Relaxed structures: CaRh2O4

Shear strain was applied to CaRh2O4 between [001] and [110]. The strain is the decrease of the right angle between them, in hundredths of a radian. Only the atoms relaxed in the strained cells.

CaRh2O4 (Fd-3m), +1.5% shear strain between [001] and [110], relaxed in PBE (VASP):
{"group": "C2/m", "cell": {"a": 10.878, "b": 6.325, "c": 6.325, "beta": 124.69}, "sites": [["Ca", "4i", 0.125, 0, 0.3766], ["O", "4i", 0.2305, 0.5, 0.7695], ["O", "4i", 0.2307, 0.5, 0.192], ["O", "8j", 0.0194, 0.2888, 0.7694], ["Rh", "2b", 0, 0.5, 0], ["Rh", "2d", 0, 0.5, 0.5], ["Rh", "4e", 0.25, 0.25, 0]]}

CaRh2O4 (Fd-3m), +3% shear strain between [001] and [110], relaxed in PBE (VASP):
{"group": "C2/m", "cell": {"a": 10.8, "b": 6.325, "c": 6.326, "beta": 124.11}, "sites": [["Ca", "4i", 0.125, 0, 0.3782], ["O", "4i", 0.2305, 0.5, 0.7696], ["O", "4i", 0.2308, 0.5, 0.1922], ["O", "8j", 0.0194, 0.2888, 0.7693], ["Rh", "2b", 0, 0.5, 0], ["Rh", "2d", 0, 0.5, 0.5], ["Rh", "4e", 0.25, 0.25, 0]]}

CaRh2O4 (Fd-3m), +4.5% shear strain between [001] and [110], relaxed in PBE (VASP):
{"group": "C2/m", "cell": {"a": 10.723, "b": 6.325, "c": 6.326, "beta": 123.54}, "sites": [["Ca", "4i", 0.125, 0, 0.3798], ["O", "4i", 0.2305, 0.5, 0.7698], ["O", "4i", 0.2309, 0.5, 0.1923], ["O", "8j", 0.0193, 0.2887, 0.7693], ["Rh", "2b", 0, 0.5, 0], ["Rh", "2d", 0, 0.5, 0.5], ["Rh", "4e", 0.25, 0.25, 0]]}
